Relaxed structures: Hf2Nb2CrN5

Biaxial strain was applied to Hf2Nb2CrN5 in the (001) plane. Positive strain is tensile. Indices refer to the conventional cell of the ordered crystal (I4/mmm). The atoms and the rest of the lattice relaxed, so that the only stress is the imposed one.

Hf2Nb2CrN5 (I4/mmm), spin-polarized, unstable to distortion according to a learned potential, relaxed in PBEsol (VASP):
{"group": "I4/mmm", "cell": {"a": 3.107, "c": 21.838}, "sites": [["Cr", "2a", 0, 0, 0], ["Hf", "4e", 0, 0, 0.1956], ["N", "2b", 0, 0, 0.5], ["N", "4e", 0, 0, 0.0935], ["N", "4e", 0, 0, 0.2991], ["Nb", "4e", 0, 0, 0.4052]]}

Hf2Nb2CrN5 (I4/mmm), -2.4% biaxial strain in the (001) plane, spin-polarized, relaxed in PBEsol (VASP):
{"group": "I4/mmm", "cell": {"a": 3.032, "c": 22.174}, "sites": [["Cr", "2a", 0, 0, 0], ["Hf", "4e", 0, 0, 0.1942], ["N", "2b", 0, 0, 0.5], ["N", "4e", 0, 0, 0.0922], ["N", "4e", 0, 0, 0.2973], ["Nb", "4e", 0, 0, 0.4036]]}

Hf2Nb2CrN5 (I4/mmm), -1.2% biaxial strain in the (001) plane, spin-polarized, relaxed in PBEsol (VASP):
{"group": "I4/mmm", "cell": {"a": 3.07, "c": 22.003}, "sites": [["Cr", "2a", 0, 0, 0], ["Hf", "4e", 0, 0, 0.1949], ["N", "2b", 0, 0, 0.5], ["N", "4e", 0, 0, 0.0928], ["N", "4e", 0, 0, 0.2982], ["Nb", "4e", 0, 0, 0.4043]]}

Hf2Nb2CrN5 (I4/mmm), +1.2% biaxial strain in the (001) plane, spin-polarized, relaxed in PBEsol (VASP):
{"group": "I4/mmm", "cell": {"a": 3.144, "c": 21.696}, "sites": [["Cr", "2a", 0, 0, 0], ["Hf", "4e", 0, 0, 0.1964], ["N", "2b", 0, 0, 0.5], ["N", "4e", 0, 0, 0.094], ["N", "4e", 0, 0, 0.2999], ["Nb", "4e", 0, 0, 0.4057]]}

Hf2Nb2CrN5 (I4/mmm), +2.4% biaxial strain in the (001) plane, spin-polarized, relaxed in PBEsol (VASP):
{"group": "I4/mmm", "cell": {"a": 3.182, "c": 21.581}, "sites": [["Cr", "2a", 0, 0, 0], ["Hf", "4e", 0, 0, 0.197], ["N", "2b", 0, 0, 0.5], ["N", "4e", 0, 0, 0.0945], ["N", "4e", 0, 0, 0.3005], ["Nb", "4e", 0, 0, 0.4061]]}

Hf2Nb2CrN5 (I4/mmm), +2.4% biaxial strain in the (001) plane, other dimensions held, spin-polarized, relaxed in PBEsol (VASP):
{"group": "I4/mmm", "cell": {"a": 3.182, "c": 21.839}, "sites": [["Cr", "2a", 0, 0, 0], ["Hf", "4e", 0, 0, 0.1965], ["N", "2b", 0, 0, 0.5], ["N", "4e", 0, 0, 0.0943], ["N", "4e", 0, 0, 0.3002], ["Nb", "4e", 0, 0, 0.4063]]}
